Relaxed structures from a DFT study of Nb on Si's site in Si3N4 (P31c)

They can include metastable forms and reference structures, such as a clean host or a free molecule. Learned potentials proposed many of the starting structures, and made any amorphous part.

A periodic cell (N48NbSi35, charge -3, atomic moments summing to 1.4 μB), relaxed in r2SCAN:
84
Lattice="3.8763 -6.7139 5.6197 -7.7525 0 5.6197 -3.8763 -6.7139 -5.6197" pbc="T T T"
N -3.879 -6.749 -3.962
N -2.654 -8.868 -2.603
N -6.342 -6.741 -2.584
N -2.621 -4.644 -2.579
N -1.611 -11.128 -1.304
N -5.087 -9.322 -1.319
N -8.793 -6.401 -1.284
N -1.03 -6.42 -1.26
N -1.166 -2.618 -1.266
Si -3.554 -8.491 -1.159
N -3.854 -6.799 -1.168
N -5.451 -4.575 -1.232
Si -5.491 -6.25 -1.128
Si -2.577 -5.63 -1.131
Si -6.257 -9.607 -0.064
Si -1.36 -10.009 0.014
Si -8.02 -7.291 -0.026
Si -0.2 -7.267 0.034
Si -2.331 -2.884 -0.003
N -2.683 -8.995 0.158
N -6.405 -6.794 0.204
N -2.676 -4.56 0.206
N -1.134 -10.868 1.533
N -5.775 -9.043 1.47
N -8.801 -7.038 1.527
N -0.895 -6.971 1.529
N -5.06 -3.912 1.462
N -1.674 -2.319 1.513
Si -10.32 -7.867 1.644
Si -5.559 -7.329 1.646
N -4.107 -6.52 1.574
Si -3.67 -4.916 1.602
Si -1.639 -0.589 1.648
Si 0.324 -11.769 1.652
Nb -2.753 -7.983 2.015
N -3.804 -11.17 2.54
N -7.763 -4.476 2.5
N 0.026 -4.452 2.518
Si -6.18 -3.781 2.743
Si -4.095 -12.844 2.819
Si -5.028 -9.925 2.791
Si -7.996 -6.173 2.823
Si -0.18 -6.153 2.791
Si 1.607 -3.828 2.81
Si -9.117 -3.453 2.834
Si -1.358 -3.451 2.788
Si -2.201 -10.606 2.897
N -6.418 -11.271 2.995
N -6.392 -6.747 3.045
N 1.466 -6.666 3.036
N -2.651 -4.582 2.985
N -6.556 -2.109 3.06
N -2.083 -9.084 3.668
N -0.99 -6.346 4.343
N -5.588 -4.417 4.291
Si -6.419 -12.253 4.409
Si -3.615 -8.499 4.379
N -3.842 -6.72 4.402
Si -5.484 -6.16 4.399
Si -2.559 -5.589 4.404
N -5.081 -9.408 4.472
Si 2.283 -6.127 4.452
Si -7.448 -1.692 4.462
N -3.955 -2.253 5.202
N -7.759 -8.967 5.345
N 0.017 -8.895 5.32
Si -1.465 -9.841 5.387
Si -0.212 -7.224 5.623
Si -5.259 -3.305 5.582
Si -6.213 -9.634 5.689
N -6.273 -6.755 5.803
N 1.442 -6.707 5.843
N -2.699 -4.578 5.784
N -6.535 -2.144 5.844
N -6.547 -11.327 5.86
N -2.768 -8.801 5.934
N -5.019 -4.081 7.133
N -5.612 -9.024 7.216
N -1.03 -6.984 7.154
Si -2.572 -7.814 7.279
Si -5.492 -7.279 7.256
N -3.871 -6.672 7.286
Si -3.51 -4.971 7.271
N -3.849 -6.704 10.091

A periodic cell (N48NbSi35, charge -2, atomic moments summing to 0.8 μB), relaxed in r2SCAN:
84
Lattice="3.8763 -6.7139 5.6197 -7.7525 0 5.6197 -3.8763 -6.7139 -5.6197" pbc="T T T"
N -3.874 -6.742 -3.965
N -2.659 -8.886 -2.641
N -6.327 -6.728 -2.573
N -2.619 -4.639 -2.581
N -1.594 -11.154 -1.336
N -5.083 -9.306 -1.336
N -8.79 -6.411 -1.279
N -1.168 -2.61 -1.28
Si -3.555 -8.489 -1.218
N -1.046 -6.421 -1.235
N -5.465 -4.534 -1.206
N -3.849 -6.789 -1.146
Si -5.488 -6.227 -1.114
Si -2.576 -5.613 -1.122
Si -5.295 -3.168 -0.121
Si -1.325 -10.053 -0.017
Si -6.186 -9.588 -0.036
Si -8.014 -7.277 0.003
Si -2.327 -2.866 -0.016
N -2.688 -9.078 0.071
Si -0.232 -7.281 0.062
N -6.395 -6.778 0.227
N -2.674 -4.539 0.213
N -1.141 -10.884 1.523
N -5.513 -9.012 1.484
N -8.808 -7.021 1.54
N -5.051 -3.889 1.51
N -1.674 -2.311 1.506
Si 0.332 -11.762 1.647
Si -10.32 -7.861 1.628
N -0.978 -7.021 1.568
N -4.142 -6.436 1.611
Si -3.641 -4.868 1.628
Si -1.633 -0.582 1.648
Si -5.577 -7.264 1.69
Nb -2.907 -8.022 1.8
N -7.759 -4.485 2.513
N 0.01 -4.479 2.506
N -3.811 -11.167 2.56
Si -4.079 -12.858 2.826
Si -5.153 -10.091 2.82
Si -8.015 -6.173 2.849
Si -0.211 -6.184 2.808
Si 1.591 -3.855 2.793
Si -6.19 -3.781 2.779
Si -9.112 -3.452 2.822
Si -1.352 -3.446 2.779
Si -2.187 -10.608 2.904
N -6.462 -11.292 3.002
N 1.444 -6.701 3.039
N -2.653 -4.553 3.014
N -6.562 -2.11 3.045
N -6.418 -6.76 3.09
N -2.148 -9.028 3.483
Si -3.559 -8.441 4.337
N -5.578 -4.408 4.31
Si -6.43 -12.285 4.432
N -5.043 -9.379 4.395
N -3.861 -6.689 4.443
N -1.008 -6.342 4.361
Si -5.506 -6.153 4.44
Si 2.269 -6.149 4.446
Si -2.564 -5.57 4.424
Si -7.447 -1.699 4.453
N -7.749 -8.973 5.334
N 0.006 -8.895 5.3
N -3.902 -2.248 5.304
Si -6.18 -9.618 5.647
Si -0.22 -7.223 5.624
Si -5.238 -3.297 5.596
N -6.535 -11.314 5.846
N -6.314 -6.743 5.842
N 1.435 -6.708 5.846
N -2.663 -4.558 5.819
N -6.511 -2.131 5.823
N -2.716 -8.789 5.879
N -5.028 -4.106 7.127
N -5.577 -9.035 7.18
N -1.024 -6.988 7.164
Si -2.566 -7.822 7.264
Si -5.498 -7.294 7.264
N -3.874 -6.688 7.286
Si -3.537 -4.998 7.251
N -3.857 -6.716 10.088

A periodic cell (N48NbSi35, atomic moments summing to 0.8 μB), relaxed in r2SCAN:
84
Lattice="3.8763 -6.7139 5.6197 -7.7525 0 5.6197 -3.8763 -6.7139 -5.6197" pbc="T T T"
N -3.881 -6.716 -3.978
N -2.652 -8.849 -2.643
N -6.323 -6.689 -2.597
N -2.627 -4.611 -2.59
N -1.628 -11.131 -1.312
N -5.059 -9.312 -1.314
N -8.793 -6.416 -1.296
N -1.029 -6.4 -1.265
N -1.168 -2.617 -1.278
Si -3.563 -8.432 -1.245
N -3.867 -6.738 -1.164
Si -5.502 -6.172 -1.151
Si -2.566 -5.596 -1.157
N -5.531 -4.454 -1.231
Si -1.331 -10.018 -0.029
Si -6.172 -9.599 -0.016
Si -8.01 -7.276 -0.018
Si -0.147 -7.263 -0.035
Si -5.241 -3.255 -0.002
Si -2.322 -2.885 -0.013
N -2.643 -8.931 0.073
N -6.386 -6.749 0.198
N -2.69 -4.57 0.216
N -1.157 -10.802 1.541
N -5.538 -9.02 1.528
N -8.799 -7.001 1.516
N -0.809 -6.969 1.512
N -1.701 -2.312 1.518
Si 0.314 -11.73 1.645
Si -10.316 -7.833 1.615
Si -5.62 -7.279 1.641
N -4.098 -6.561 1.632
Si -3.612 -4.939 1.644
N -5.039 -3.989 1.554
Si -1.633 -0.579 1.634
Nb -2.59 -7.81 1.712
N -3.872 -11.194 2.509
N -7.757 -4.466 2.501
N 0.026 -4.442 2.51
Si -4.092 -12.882 2.806
Si -5.222 -10.154 2.819
Si -8.008 -6.149 2.813
Si -0.139 -6.123 2.814
Si -6.191 -3.798 2.813
Si 1.607 -3.816 2.796
Si -9.11 -3.438 2.813
Si -1.353 -3.441 2.79
Si -2.284 -10.606 2.862
N -6.503 -11.308 3.02
N 1.478 -6.681 3.027
N -2.628 -4.6 3.013
N -6.394 -6.721 3.051
N -6.545 -2.122 3.057
N -2.592 -8.977 3.272
N -0.998 -6.39 4.321
N -5.552 -4.409 4.322
Si -6.436 -12.302 4.445
N -5.047 -9.342 4.357
N -3.843 -6.734 4.418
Si -5.48 -6.142 4.413
Si 2.278 -6.136 4.449
Si -2.538 -5.591 4.435
Si -3.579 -8.447 4.549
Si -7.447 -1.704 4.46
N -7.743 -8.96 5.289
N -0.012 -8.939 5.281
N -3.88 -2.248 5.308
Si -6.186 -9.612 5.629
Si -0.21 -7.254 5.606
Si -5.227 -3.287 5.605
N -6.546 -11.3 5.839
N -6.253 -6.757 5.8
N 1.431 -6.726 5.828
N -2.647 -4.578 5.824
N -6.504 -2.124 5.826
N -2.655 -8.843 5.915
N -1.012 -7.02 7.145
N -5.02 -4.102 7.132
N -5.568 -9.029 7.156
Si -3.547 -5.012 7.248
Si -2.541 -7.831 7.298
Si -5.481 -7.294 7.253
N -3.852 -6.71 7.263
N -3.859 -6.72 10.087

A periodic cell (N48NbSi35, charge -5), relaxed in r2SCAN:
84
Lattice="3.8763 -6.7139 5.6197 -7.7525 0 5.6197 -3.8763 -6.7139 -5.6197" pbc="T T T"
N -3.868 -6.768 -3.961
N -2.669 -8.875 -2.619
N -6.377 -6.826 -2.576
N -2.652 -4.642 -2.6
N -1.644 -11.14 -1.326
N -5.087 -9.32 -1.302
N -8.824 -6.48 -1.271
N -1.066 -6.426 -1.277
N -5.554 -4.563 -1.311
N -1.176 -2.65 -1.273
Si -3.558 -8.469 -1.157
N -3.896 -6.776 -1.18
Si -5.537 -6.228 -1.164
Si -2.609 -5.627 -1.144
Si -1.395 -10.014 -0.003
Si -6.198 -9.604 0.015
Si -8.011 -7.297 -0.003
Si -0.269 -7.285 0.043
Si -2.31 -2.911 0.027
N -2.669 -8.946 0.125
N -6.405 -6.758 0.217
N -2.683 -4.582 0.21
N -1.142 -11.012 1.405
N -5.084 -3.978 1.443
N -5.647 -8.987 1.507
N -8.808 -7.047 1.534
N -0.939 -6.911 1.521
N -1.62 -2.33 1.515
Si 0.339 -11.789 1.596
Si -10.325 -7.88 1.636
Si -5.526 -7.26 1.645
Si -3.675 -4.986 1.616
N -4.011 -6.609 1.654
Si -1.635 -0.596 1.65
Nb -2.506 -8.216 2.268
N -3.839 -11.298 2.504
N -7.802 -4.479 2.469
N 0.008 -4.452 2.523
Si -2.229 -10.542 2.73
Si -4.615 -9.757 2.726
Si -6.209 -3.791 2.707
Si -4.138 -12.917 2.833
Si -8.016 -6.169 2.819
Si -0.214 -6.148 2.805
Si 1.589 -3.835 2.797
Si -9.151 -3.452 2.805
Si -1.366 -3.448 2.81
N -6.531 -11.36 3.032
N -6.4 -6.695 3.042
N 1.427 -6.694 3.043
N -2.671 -4.558 3
N -6.594 -2.121 3.019
N -1.593 -9.031 3.671
N -5.67 -4.354 4.292
Si -6.445 -12.292 4.392
N -5.051 -9.282 4.397
Si -3.606 -8.237 4.397
N -0.975 -6.277 4.396
Si -2.588 -5.564 4.422
Si -7.462 -1.715 4.446
Si -5.58 -6.08 4.455
Si 2.259 -6.137 4.454
N -3.981 -6.523 4.627
Si -1.426 -9.831 5.288
N -7.775 -8.98 5.333
N -3.911 -2.261 5.28
N 0.063 -8.895 5.441
Si -6.194 -9.632 5.594
Si -0.219 -7.22 5.649
Si -5.251 -3.296 5.588
N -6.477 -11.337 5.836
N -6.367 -6.738 5.821
N -2.665 -4.561 5.831
N -6.524 -2.136 5.823
N -2.732 -8.772 5.855
N 1.436 -6.714 5.856
N -5.051 -4.108 7.114
N -5.634 -9.033 7.172
Si -2.609 -7.829 7.242
Si -5.539 -7.288 7.243
N -1.065 -7.027 7.163
N -3.918 -6.71 7.293
Si -3.524 -5 7.293
N -3.886 -6.744 10.124

A periodic cell (N48NbSi35, charge -4, atomic moments summing to 0.7 μB), relaxed in r2SCAN:
84
Lattice="3.8763 -6.7139 5.6197 -7.7525 0 5.6197 -3.8763 -6.7139 -5.6197" pbc="T T T"
N -3.869 -6.763 -3.97
N -2.658 -8.856 -2.609
N -6.363 -6.804 -2.587
N -2.639 -4.638 -2.593
N -1.623 -11.126 -1.322
N -5.083 -9.318 -1.315
N -8.813 -6.451 -1.283
N -1.043 -6.424 -1.266
N -5.578 -4.496 -1.348
N -1.169 -2.628 -1.264
Si -3.564 -8.452 -1.163
N -3.895 -6.753 -1.192
Si -5.532 -6.18 -1.179
Si -2.588 -5.625 -1.145
Si -1.387 -10.003 0.001
Si -6.211 -9.596 -0.021
Si -8.005 -7.282 -0.013
Si -2.324 -2.899 0.013
N -2.678 -8.949 0.126
Si -0.232 -7.266 0.052
N -6.397 -6.74 0.197
N -2.675 -4.574 0.202
N -1.15 -10.967 1.439
N -5.066 -3.98 1.441
N -5.669 -9 1.488
N -8.792 -7.036 1.533
N -0.914 -6.929 1.539
N -1.648 -2.329 1.513
Si 0.323 -11.782 1.621
Si -10.312 -7.869 1.639
Si -5.532 -7.272 1.624
N -4.022 -6.607 1.595
Si -3.658 -4.986 1.599
Si -1.631 -0.599 1.644
Nb -2.607 -8.188 2.177
N -3.882 -11.318 2.459
N -7.774 -4.476 2.504
N 0.025 -4.436 2.506
Si -2.331 -10.536 2.706
Si -6.179 -3.796 2.728
Si -4.127 -12.947 2.81
Si -4.898 -9.932 2.787
Si -7.993 -6.17 2.828
Si -0.187 -6.129 2.8
Si 1.6 -3.816 2.804
Si -9.13 -3.452 2.827
Si -1.362 -3.45 2.797
N -6.448 -11.277 3.013
N -6.376 -6.717 3.036
N 1.453 -6.669 3.04
N -2.654 -4.582 2.99
N -6.558 -2.125 3.065
N -1.871 -8.828 3.81
N -5.591 -4.398 4.294
Si -6.423 -12.263 4.401
N -5.092 -9.363 4.449
Si -3.605 -8.442 4.421
N -0.951 -6.259 4.385
Si -5.497 -6.139 4.422
Si -2.557 -5.57 4.425
N -3.868 -6.671 4.49
Si 2.275 -6.123 4.454
Si -7.449 -1.702 4.463
Si -1.478 -9.823 5.34
N -3.917 -2.247 5.255
N -7.773 -8.965 5.354
N 0.034 -8.906 5.374
Si -0.208 -7.228 5.622
Si -5.239 -3.298 5.586
Si -6.221 -9.632 5.669
N -6.304 -6.746 5.809
N 1.446 -6.722 5.843
N -2.688 -4.56 5.813
N -6.52 -2.141 5.838
N -6.505 -11.334 5.854
N -2.836 -8.879 5.974
N -1.059 -7.061 7.143
N -5.023 -4.083 7.132
N -5.626 -9.023 7.209
Si -2.607 -7.85 7.273
Si -5.512 -7.278 7.255
N -3.886 -6.685 7.296
Si -3.511 -4.978 7.29
N -3.859 -6.714 10.096

A periodic cell (N48NbSi35, charge -2, atomic moments summing to 0.8 μB), relaxed in r2SCAN:
84
Lattice="3.8763 -6.7139 5.6197 -7.7525 0 5.6197 -3.8763 -6.7139 -5.6197" pbc="T T T"
N -3.889 -6.757 -3.984
N -2.727 -8.869 -2.653
N -6.342 -6.716 -2.557
N -2.571 -4.67 -2.644
N -5.039 -9.36 -1.298
N -8.775 -6.383 -1.26
N -1.014 -6.376 -1.262
N -1.154 -2.658 -1.276
Si -3.547 -8.44 -1.167
N -3.887 -6.709 -1.186
Si -2.564 -5.597 -1.192
Si -5.513 -6.133 -1.142
N -5.7 -4.41 -1.124
Nb -1.066 -10.291 -0.037
Si -6.169 -9.598 -0.007
Si -7.967 -7.254 0.004
Si -0.188 -7.215 0.016
Si -5.251 -3.258 0.049
Si -2.322 -2.896 -0.01
N -2.692 -8.809 0.22
N -6.325 -6.753 0.245
N -2.695 -4.582 0.203
N -5.589 -9.03 1.546
N -8.777 -7.034 1.538
N -1.033 -7.042 1.533
N -1.727 -2.322 1.529
Si 0.224 -11.759 1.61
Si -2.563 -7.872 1.61
Si -10.325 -7.838 1.622
Si -3.568 -5.023 1.641
N -5.018 -4.073 1.561
Si -5.503 -7.297 1.668
N -3.884 -6.711 1.665
Si -1.648 -0.586 1.657
N -1.089 -10.789 1.952
N -0.084 -4.52 2.354
N -3.879 -11.181 2.521
N -7.732 -4.482 2.473
Si 1.47 -3.831 2.632
Si -4.09 -12.865 2.825
Si -5.226 -10.155 2.817
Si -7.979 -6.162 2.82
Si -0.205 -6.208 2.814
Si -6.178 -3.818 2.8
Si -9.102 -3.468 2.794
Si -1.373 -3.461 2.788
Si -2.339 -10.502 2.949
N -6.517 -11.301 3.025
N -2.664 -4.593 3.036
N -6.538 -2.138 3.021
N -2.681 -8.809 3.061
N 1.379 -6.832 3.091
N -6.327 -6.687 3.053
N 2.063 -4.529 3.987
N -4.961 -9.351 4.34
N -5.56 -4.38 4.316
N -1.036 -6.389 4.353
Si -7.446 -1.713 4.436
Si -6.454 -12.299 4.455
Si -3.549 -8.376 4.465
N -3.884 -6.686 4.483
Si -5.511 -6.108 4.483
Si 2.299 -6.077 4.535
Si -2.562 -5.576 4.457
N -7.523 -8.782 5.192
N -0.023 -8.956 5.308
N -3.858 -2.216 5.265
Si -6.097 -9.564 5.617
Si -0.229 -7.261 5.623
Si -5.208 -3.243 5.56
N -6.551 -11.237 5.816
N -2.668 -4.565 5.842
N -6.495 -2.111 5.808
N -2.629 -8.783 5.862
N 1.395 -6.752 5.869
N -6.314 -6.607 5.91
N -5.043 -4.058 7.06
N -5.495 -9.022 7.153
N -1.032 -7.004 7.169
Si -2.571 -7.801 7.283
Si -5.521 -7.281 7.312
N -3.886 -6.685 7.285
Si -3.592 -4.982 7.266
N -3.845 -6.749 10.043

A periodic cell (N48NbSi35, charge -4, atomic moments summing to 0.6 μB), relaxed in r2SCAN:
84
Lattice="3.8763 -6.7139 5.6197 -7.7525 0 5.6197 -3.8763 -6.7139 -5.6197" pbc="T T T"
N -3.889 -6.737 -3.987
N -2.72 -8.828 -2.673
N -6.34 -6.733 -2.567
N -2.582 -4.673 -2.609
N -5.037 -9.377 -1.257
N -1.005 -6.386 -1.253
N -1.151 -2.691 -1.273
Si -3.504 -8.524 -1.153
N -3.872 -6.75 -1.174
N -8.735 -6.397 -1.233
Si -5.492 -6.178 -1.159
Si -2.564 -5.628 -1.163
N -5.623 -4.44 -1.181
Nb -1.293 -10.391 -0.315
Si -6.181 -9.667 0.02
Si -7.941 -7.278 0.005
Si -0.19 -7.279 0.011
Si -5.252 -3.304 0.038
Si -2.308 -2.885 0.021
N -2.673 -4.6 0.225
N -2.678 -8.795 0.265
N -6.3 -6.761 0.252
N -8.762 -7.045 1.534
Si 0.274 -11.751 1.638
N -5.57 -9.054 1.561
Si -2.527 -7.869 1.638
Si -10.324 -7.846 1.589
N -0.999 -7.045 1.559
N -5.017 -4.109 1.553
N -1.682 -2.389 1.578
Si -5.479 -7.322 1.669
N -3.862 -6.724 1.694
Si -3.541 -5.036 1.668
Si -1.637 -0.643 1.669
N -1.06 -10.767 1.765
N -3.752 -11.182 2.482
N -7.747 -4.505 2.459
N 0.004 -4.538 2.497
Si -4.118 -12.842 2.819
Si -5.121 -10.2 2.794
Si -7.971 -6.191 2.824
Si -6.189 -3.84 2.78
Si -9.109 -3.477 2.799
Si -1.314 -3.51 2.847
N -6.214 -11.486 2.94
Si -2.228 -10.513 2.883
Si -0.185 -6.207 2.868
Si 1.605 -3.849 2.899
N -6.317 -6.704 3.047
N -6.556 -2.165 3.004
N -2.633 -8.829 3.078
N 1.398 -6.802 3.111
N -2.626 -4.64 3.064
N -4.956 -9.395 4.348
N -5.561 -4.4 4.278
Si -6.45 -12.342 4.431
N -1.044 -6.442 4.392
Si -7.452 -1.722 4.43
Si -3.543 -8.413 4.475
N -3.882 -6.724 4.492
Si -5.504 -6.125 4.491
Si 2.291 -5.988 4.537
Si -2.564 -5.589 4.541
N -7.592 -8.837 5.129
N -0.035 -9.019 5.306
N -3.843 -2.228 5.258
Si -5.221 -3.245 5.53
Si -6.168 -9.587 5.591
Si -0.206 -7.322 5.64
N -6.597 -11.278 5.804
N 1.442 -6.987 5.845
N -6.483 -2.093 5.769
N -2.634 -8.829 5.874
N -6.317 -6.668 5.893
N -2.727 -4.592 5.905
N -5.155 -4.034 6.973
N -5.557 -9.048 7.15
N -1.016 -7.056 7.176
Si -2.586 -7.798 7.28
Si -5.524 -7.29 7.324
N -3.905 -6.707 7.308
Si -3.785 -4.931 7.552
N -4.691 -4.664 9.097
N -3.834 -6.791 10.098

A periodic cell (N96NbSi71, charge +1), relaxed in r2SCAN:
168
Lattice="0 13.4278 0 11.6288 6.7139 0 -3.8763 6.7139 -11.2395" pbc="T T T"
N -2.831 8.902 -11.07
N 1.252 11.316 -11.027
N 5.299 13.389 -11.039
N -2.43 13.49 -10.997
N 1.21 15.563 -11.033
N -2.624 18.007 -11.028
N 5.049 18.076 -11.012
N 1.416 20.122 -11.026
N 5.076 22.272 -11.027
N 2.715 9.34 -9.712
N -1.679 11.114 -9.718
N 2.856 13.12 -9.713
N -1.151 16.047 -9.72
N 2.193 17.828 -9.719
N -1.037 19.841 -9.716
N 6.727 19.828 -9.716
N 6.063 24.531 -9.718
Si 1.324 12.304 -9.601
Si 6.12 12.834 -9.604
Si -1.617 12.861 -9.599
N 0.011 13.427 -9.596
N 7.759 13.397 -9.603
Si 0.318 15.129 -9.606
Si 8.089 15.078 -9.553
N 6.605 15.967 -9.554
Si -2.552 18.995 -9.605
Si 5.178 19.05 -9.564
Si 2.237 19.564 -9.601
N 3.864 20.157 -9.582
Si 4.182 21.854 -9.598
N 0.005 8.946 -8.759
N 7.751 22.372 -8.755
N 3.868 15.664 -8.738
Si -2.303 16.307 -8.452
Si -0.224 7.26 -8.434
Si 1.573 9.603 -8.437
Si -1.333 9.987 -8.433
Si 3.654 13.971 -8.43
Si 2.514 16.702 -8.435
Si 7.535 20.689 -8.429
Si 6.401 23.408 -8.438
Si 5.413 16.306 -8.346
N -2.594 8.807 -8.213
N 1.205 11.289 -8.219
N -2.455 13.438 -8.219
N 5.301 13.448 -8.22
N 1.242 15.541 -8.218
N -2.666 17.993 -8.216
N 5.083 18.006 -8.201
N 1.415 20.154 -8.214
N 5.121 22.254 -8.217
N -1.023 7.009 -6.899
N 2.182 9.022 -6.907
N -1.161 10.802 -6.906
N 6.593 10.801 -6.907
N 2.847 13.723 -6.902
N -1.688 15.734 -6.924
N 2.712 17.522 -6.905
N 6.719 20.438 -6.911
Si 2.24 7.29 -6.791
Si 0.313 11.722 -6.793
Si 8.063 11.718 -6.795
N -0.002 13.423 -6.79
N 7.753 13.42 -6.793
Si -1.632 14.001 -6.8
Si 6.119 13.99 -6.782
Si 1.317 14.543 -6.798
Si 9.078 14.531 -6.781
N 6.03 15.724 -6.841
Si 4.178 18.443 -6.777
N 3.871 20.141 -6.785
Si 5.19 21.26 -6.794
N 0.005 17.902 -5.952
N 3.873 11.18 -5.94
N 7.745 17.886 -5.936
Si -1.345 16.868 -5.665
Si -0.216 6.157 -5.625
Si 2.523 10.147 -5.632
Si 5.446 10.531 -5.631
Si 3.649 12.865 -5.622
Si 6.394 16.86 -5.594
Si 1.571 17.243 -5.629
Si 9.319 17.231 -5.636
Si 7.524 19.576 -5.638
N 1.421 6.689 -5.402
N 5.085 8.843 -5.41
N 1.245 11.307 -5.411
N 9.001 11.305 -5.412
N 5.297 13.383 -5.404
N 8.954 15.546 -5.408
N 1.213 15.555 -5.413
N 5.109 18.013 -5.401
N 9.168 20.104 -5.423
N -1.166 16.027 -4.153
N -1.023 6.393 -4.088
N 2.715 9.322 -4.105
N 6.063 11.101 -4.095
N 2.839 13.115 -4.09
N 6.594 16.035 -4.073
N 2.179 17.821 -4.094
N 9.959 17.796 -4.118
N 6.703 19.823 -4.116
Si 2.241 6.128 -3.979
N 3.868 6.706 -3.979
Si 4.184 8.405 -3.991
Si 1.309 12.296 -3.986
Si 9.077 12.294 -3.986
Si 6.116 12.834 -3.978
N -0.015 13.415 -3.983
N 7.752 13.407 -3.975
Si 0.307 15.114 -4.003
Si 8.062 15.114 -3.982
Si 5.18 19.011 -3.988
Si 9.991 19.523 -4.016
N 7.725 8.914 -3.175
N 0.006 8.942 -3.137
N 3.875 15.656 -3.14
Si 9.287 9.562 -2.926
Si 7.511 7.221 -2.836
Si -0.216 7.261 -2.819
Si 1.579 9.595 -2.829
Si 6.385 9.961 -2.833
Si 3.647 13.974 -2.818
Si 5.443 16.313 -2.811
Si 2.526 16.687 -2.831
Si 10.281 16.686 -2.828
N 1.424 6.727 -2.586
N 5.108 8.816 -2.601
N 1.214 11.277 -2.606
N 8.98 11.255 -2.593
N 5.288 13.44 -2.593
N 1.232 15.538 -2.611
N 8.996 15.537 -2.605
N 5.091 18.002 -2.601
N 9.123 20.039 -2.631
N 9.942 8.86 -1.476
N 2.752 4.061 -1.289
N 6.722 7.01 -1.291
N 2.205 9.032 -1.3
N 6.587 10.789 -1.3
N 2.834 13.757 -1.272
N 10.597 13.759 -1.283
N 6.051 15.74 -1.277
N 10.472 17.503 -1.29
Si 4.208 5.009 -1.178
N 3.881 6.705 -1.17
Si 9.981 7.144 -1.242
Si 2.262 7.305 -1.177
Si 5.193 7.831 -1.175
Si 0.327 11.687 -1.178
Si 8.026 11.736 -1.212
N 0.001 13.381 -1.182
N 7.741 13.432 -1.186
Si 6.108 14.011 -1.172
Si 1.283 14.539 -1.196
Si 9.057 14.558 -1.178
N 0.129 4.618 -0.411
N 3.878 11.197 -0.323
N 7.753 17.897 -0.324
Nb 10.334 10.085 -0.059
Si 1.626 3.847 -0.015
Si 7.523 6.153 -0.011
Si 2.538 10.147 -0.014
Si 5.445 10.536 -0.01
Si 3.648 12.883 -0.006
Si 11.441 12.985 -0.002
Si 6.402 16.867 -0.006
Si 9.323 17.242 -0.012
